Relaxed structures: TiTaRuAl5

In TiTaRuAl5, every Ru atom was replaced by Ag or Pt. Each began in the structure of TiTaRuAl5, and the atoms and the lattice relaxed within its symmetry.

TiTaAgAl5 (P4/mmm), relaxed in PBEsol:
{"group": "P4/mmm", "cell": {"a": 3.856, "c": 8.621}, "sites": [["Ag", "1b", 0, 0, 0.5], ["Al", "1c", 0.5, 0.5, 0], ["Al", "4i", 0, 0.5, 0.2504], ["Ta", "1a", 0, 0, 0], ["Ti", "1d", 0.5, 0.5, 0.5]]}

TiTaPtAl5 (P4/mmm), relaxed in PBEsol:
{"group": "P4/mmm", "cell": {"a": 3.837, "c": 8.388}, "sites": [["Al", "1c", 0.5, 0.5, 0], ["Al", "4i", 0, 0.5, 0.2558], ["Pt", "1b", 0, 0, 0.5], ["Ta", "1a", 0, 0, 0], ["Ti", "1d", 0.5, 0.5, 0.5]]}
